Relaxed structures: CrFe5Ni6

Films of CrFe5Ni6 with (100) faces were cut to different thicknesses. Each has the bulk's composition, and bare surfaces. Indices refer to the conventional cell of the ordered crystal (C2/m). On the tetragonal axes of the simpler crystal in which Cr and Fe aren't told apart, (100) is of the type {101}. The in-plane lattice was held at the bulk's, and all atoms relaxed.

The (100) surface of CrFe5Ni6 (C2/m), 6.1 Å film, spin-polarized, relaxed in PBEsol (doubtful):
12
Lattice="4.9038 0 0 0 4.3382 0 0 0 17.0558" pbc="T T F"
Fe 0 2.723 6.53
Fe 2.452 2.718 6.536
Ni 1.228 0.534 6.555
Ni 3.676 0.534 6.555
Ni 1.222 1.987 8.528
Ni 3.682 1.987 8.528
Fe 0 4.156 8.528
Cr 2.452 4.156 8.528
Fe 0 1.25 10.526
Fe 2.452 1.255 10.52
Ni 1.228 3.439 10.501
Ni 3.676 3.439 10.501

The (100) surface of CrFe5Ni6 (C2/m), 12.1 Å film, spin-polarized, relaxed in PBEsol (doubtful):
24
Lattice="4.9038 0 0 0 4.3382 0 0 0 23.1163" pbc="T T F"
Fe 0 2.713 6.53
Fe 2.452 2.718 6.545
Ni 1.225 0.532 6.553
Ni 3.679 0.532 6.553
Ni 1.224 1.98 8.543
Ni 3.68 1.98 8.543
Fe 0 4.145 8.519
Cr 2.452 4.131 8.483
Fe 2.452 1.184 10.545
Ni 1.228 3.366 10.542
Ni 3.676 3.366 10.542
Fe 0 1.196 10.561
Ni 1.224 0.424 12.574
Ni 3.68 0.424 12.574
Fe 0 2.606 12.571
Fe 2.452 2.595 12.555
Ni 1.228 1.811 14.574
Ni 3.676 1.811 14.574
Cr 0 3.998 14.633
Fe 2.452 3.984 14.598
Fe 0 1.073 16.571
Fe 2.452 1.078 16.586
Ni 1.227 3.259 16.563
Ni 3.677 3.259 16.563

The (100) surface of CrFe5Ni6 (C2/m), 18.2 Å film, spin-polarized, relaxed in PBEsol (doubtful):
36
Lattice="4.9038 0 0 0 4.3382 0 0 0 29.1767" pbc="T T F"
Fe 0 2.711 6.529
Fe 2.452 2.715 6.542
Ni 1.226 0.53 6.553
Ni 3.678 0.53 6.553
Ni 1.224 1.979 8.542
Ni 3.68 1.979 8.542
Fe 0 4.142 8.517
Cr 2.452 4.128 8.484
Fe 2.452 1.186 10.542
Ni 1.228 3.366 10.544
Ni 3.676 3.366 10.544
Fe 0 1.197 10.556
Ni 1.224 0.429 12.572
Ni 3.679 0.429 12.572
Fe 0 2.609 12.585
Fe 2.452 2.591 12.557
Ni 1.227 1.804 14.588
Ni 3.677 1.804 14.588
Cr 0 3.973 14.588
Fe 2.452 3.973 14.588
Fe 0 0.999 16.592
Fe 2.452 1.017 16.62
Ni 1.224 3.179 16.605
Ni 3.679 3.179 16.605
Ni 1.228 0.242 18.632
Ni 3.676 0.242 18.632
Fe 0 2.412 18.62
Fe 2.452 2.422 18.635
Ni 1.224 1.629 20.635
Ni 3.68 1.629 20.635
Fe 0 3.804 20.66
Cr 2.452 3.819 20.693
Fe 0 0.897 22.648
Fe 2.452 0.894 22.634
Ni 1.226 3.079 22.624
Ni 3.678 3.079 22.624
